Relaxed structures: BaPbTi2O6

In BaPbTi2O6, every Ti atom was replaced by Zr or Sn. Each began in the structure of BaPbTi2O6, and the atoms and the lattice relaxed within its symmetry.

BaPbTi2O6 (P4mm), relaxed in r2SCAN (VASP) (doubtful):
{"group": "P4mm", "cell": {"a": 3.953, "c": 8.104}, "sites": [["Ba", "1a", 0, 0, 0.5276], ["O", "1b", 0.5, 0.5, 0.0133], ["O", "1b", 0.5, 0.5, 0.5047], ["O", "2c", 0, 0.5, 0.2575], ["O", "2c", 0, 0.5, 0.7658], ["Pb", "1a", 0, 0, 0.0339], ["Ti", "1b", 0.5, 0.5, 0.2767], ["Ti", "1b", 0.5, 0.5, 0.7873]]}

BaPbZr2O6 (P4mm), unstable to distortion according to a learned potential, relaxed in PBEsol (VASP):
{"group": "P4mm", "cell": {"a": 4.154, "c": 8.399}, "sites": [["Ba", "1a", 0, 0, 0.5385], ["O", "1b", 0.5, 0.5, 0.0188], ["O", "1b", 0.5, 0.5, 0.514], ["O", "2c", 0, 0.5, 0.2548], ["O", "2c", 0, 0.5, 0.755], ["Pb", "1a", 0, 0, 0.0484], ["Zr", "1b", 0.5, 0.5, 0.2728], ["Zr", "1b", 0.5, 0.5, 0.7781]]}

BaPbZr2O6 (P4mm), unstable to distortion according to a learned potential, relaxed in MS2 (VASP):
{"group": "P4mm", "cell": {"a": 4.16, "c": 8.452}, "sites": [["Ba", "1a", 0, 0, 0.5411], ["O", "1b", 0.5, 0.5, 0.0185], ["O", "1b", 0.5, 0.5, 0.5118], ["O", "2c", 0, 0.5, 0.2512], ["O", "2c", 0, 0.5, 0.7546], ["Pb", "1a", 0, 0, 0.0531], ["Zr", "1b", 0.5, 0.5, 0.2732], ["Zr", "1b", 0.5, 0.5, 0.781]]}

BaPbSn2O6 (P4/mmm), unstable to distortion according to a learned potential, relaxed in MS2 (VASP):
{"group": "P4/mmm", "cell": {"a": 4.097, "c": 8.186}, "sites": [["Ba", "1b", 0, 0, 0.5], ["O", "1c", 0.5, 0.5, 0], ["O", "1d", 0.5, 0.5, 0.5], ["O", "4i", 0, 0.5, 0.2463], ["Pb", "1a", 0, 0, 0], ["Sn", "2h", 0.5, 0.5, 0.2469]]}

BaPbSn2O6 (P4/mmm), held on the lattice of BaPbTi2O6, relaxed in r2SCAN (VASP):
{"group": "P4/mmm", "cell": {"a": 3.953, "c": 8.107}, "sites": [["Ba", "1b", 0, 0, 0.5], ["O", "1c", 0.5, 0.5, 0], ["O", "1d", 0.5, 0.5, 0.5], ["O", "4i", 0, 0.5, 0.2473], ["Pb", "1a", 0, 0, 0], ["Sn", "2h", 0.5, 0.5, 0.2478]]}

BaPbSn2O6 (P4/mmm), held on the lattice of BaPbTi2O6, relaxed in PBEsol (VASP):
{"group": "P4/mmm", "cell": {"a": 3.935, "c": 8.011}, "sites": [["Ba", "1b", 0, 0, 0.5], ["O", "1c", 0.5, 0.5, 0], ["O", "1d", 0.5, 0.5, 0.5], ["O", "4i", 0, 0.5, 0.2481], ["Pb", "1a", 0, 0, 0], ["Sn", "2h", 0.5, 0.5, 0.2482]]}

BaPbSn2O6 (P4/mmm), held on the lattice of BaPbTi2O6, relaxed in MS2 (VASP):
{"group": "P4/mmm", "cell": {"a": 3.958, "c": 7.909}, "sites": [["Ba", "1b", 0, 0, 0.5], ["O", "1c", 0.5, 0.5, 0], ["O", "1d", 0.5, 0.5, 0.5], ["O", "4i", 0, 0.5, 0.2463], ["Pb", "1a", 0, 0, 0], ["Sn", "2h", 0.5, 0.5, 0.2475]]}
